Relaxed structures: Na2CdSnTe4

In Na2CdSnTe4, one Sn atom in 4 was replaced by Ge, Pb or Bi. All runs used one cell of 32 atoms, in which the atoms and the lattice relaxed.

Na2CdSnTe4 (I-4), relaxed in PBEsol (VASP):
{"group": "I-4", "cell": {"a": 7.277, "c": 11.287}, "sites": [["Cd", "2b", 0, 0, 0.5], ["Na", "2a", 0, 0, 0], ["Na", "2c", 0, 0.5, 0.25], ["Sn", "2d", 0, 0.5, 0.75], ["Te", "8g", 0.2134, 0.7407, 0.6209]]}

Ge substituting for Sn in Na2CdSnTe4 (I-4), 1 in 4, relaxed in r2SCAN (VASP):
{"group": "I-4", "cell": {"a": 10.239, "c": 23.047}, "sites": [["Cd", "8g", 0.2425, 0.7532, 0.6228], ["Ge", "2b", 0, 0, 0.5], ["Na", "4e", 0, 0, 0.2438], ["Na", "4f", 0, 0.5, 0.0033], ["Na", "8g", 0.2476, 0.7501, 0.3763], ["Sn", "2a", 0, 0, 0], ["Sn", "2c", 0, 0.5, 0.25], ["Sn", "2d", 0, 0.5, 0.75], ["Te", "8g", 0.0096, 0.7302, 0.6877], ["Te", "8g", 0.0116, 0.2147, 0.4403], ["Te", "8g", 0.0124, 0.2286, 0.9365], ["Te", "8g", 0.016, 0.7231, 0.1829]]}

Ge substituting for Sn in Na2CdSnTe4 (I-4), 1 in 4, relaxed in PBEsol (VASP):
{"group": "I-4", "cell": {"a": 10.296, "c": 22.175}, "sites": [["Cd", "8g", 0.2433, 0.7536, 0.6233], ["Ge", "2b", 0, 0, 0.5], ["Na", "4e", 0, 0, 0.2412], ["Na", "4f", 0, 0.5, 0.0036], ["Na", "8g", 0.2474, 0.2478, 0.6225], ["Sn", "2a", 0, 0, 0], ["Sn", "2c", 0, 0.5, 0.25], ["Sn", "2d", 0, 0.5, 0.75], ["Te", "8g", 0.0113, 0.7309, 0.6873], ["Te", "8g", 0.0131, 0.2151, 0.4397], ["Te", "8g", 0.0143, 0.2283, 0.9353], ["Te", "8g", 0.0152, 0.7221, 0.1809]]}

Pb substituting for Sn in Na2CdSnTe4 (I-4), 1 in 4, relaxed in r2SCAN (VASP):
{"group": "I-4", "cell": {"a": 10.26, "c": 23.466}, "sites": [["Cd", "8g", 0.2465, 0.7519, 0.1251], ["Na", "4e", 0, 0, 0.2524], ["Na", "4f", 0, 0.5, 0.5021], ["Na", "8g", 0.2491, 0.25, 0.6272], ["Pb", "2b", 0, 0, 0.5], ["Sn", "2a", 0, 0, 0], ["Sn", "2c", 0, 0.5, 0.25], ["Sn", "2d", 0, 0.5, 0.75], ["Te", "8g", 0.0109, 0.2258, 0.936], ["Te", "8g", 0.0116, 0.7285, 0.1879], ["Te", "8g", 0.0129, 0.2342, 0.4341], ["Te", "8g", 0.0155, 0.7259, 0.6862]]}

Pb substituting for Sn in Na2CdSnTe4 (I-4), 1 in 4, relaxed in PBEsol (VASP):
{"group": "I-4", "cell": {"a": 10.307, "c": 22.651}, "sites": [["Cd", "8g", 0.2465, 0.7516, 0.1254], ["Na", "4e", 0, 0, 0.2529], ["Na", "4f", 0, 0.5, 0.5008], ["Na", "8g", 0.2487, 0.749, 0.8736], ["Pb", "2b", 0, 0, 0.5], ["Sn", "2a", 0, 0, 0], ["Sn", "2c", 0, 0.5, 0.25], ["Sn", "2d", 0, 0.5, 0.75], ["Te", "8g", 0.012, 0.7283, 0.1868], ["Te", "8g", 0.0131, 0.2264, 0.9354], ["Te", "8g", 0.0137, 0.2333, 0.4328], ["Te", "8g", 0.0162, 0.7258, 0.6851]]}

Bi substituting for Sn in Na2CdSnTe4 (I-4), 1 in 4, spin-polarized, relaxed in r2SCAN (VASP):
{"group": "I-4", "cell": {"a": 10.266, "c": 23.571}, "sites": [["Bi", "2b", 0, 0, 0.5], ["Cd", "8g", 0.243, 0.7544, 0.1264], ["Na", "4e", 0, 0, 0.2564], ["Na", "4f", 0, 0.5, 0.5023], ["Na", "8g", 0.2497, 0.7501, 0.8727], ["Sn", "2a", 0, 0, 0], ["Sn", "2c", 0, 0.5, 0.25], ["Sn", "2d", 0, 0.5, 0.75], ["Te", "8g", 0.01, 0.731, 0.1898], ["Te", "8g", 0.0107, 0.2256, 0.9361], ["Te", "8g", 0.0146, 0.2397, 0.4322], ["Te", "8g", 0.0161, 0.724, 0.6853]]}

Bi substituting for Sn in Na2CdSnTe4 (I-4), 1 in 4, spin-polarized, relaxed in PBEsol (VASP):
{"group": "I-4", "cell": {"a": 10.311, "c": 22.757}, "sites": [["Bi", "2b", 0, 0, 0.5], ["Cd", "8g", 0.2431, 0.7533, 0.1263], ["Na", "4e", 0, 0, 0.2573], ["Na", "4f", 0, 0.5, 0.502], ["Na", "8g", 0.2482, 0.7503, 0.8729], ["Sn", "2a", 0, 0, 0], ["Sn", "2c", 0, 0.5, 0.25], ["Sn", "2d", 0, 0.5, 0.75], ["Te", "8g", 0.011, 0.731, 0.1892], ["Te", "8g", 0.0128, 0.2259, 0.9354], ["Te", "8g", 0.0146, 0.239, 0.4311], ["Te", "8g", 0.017, 0.7238, 0.6841]]}
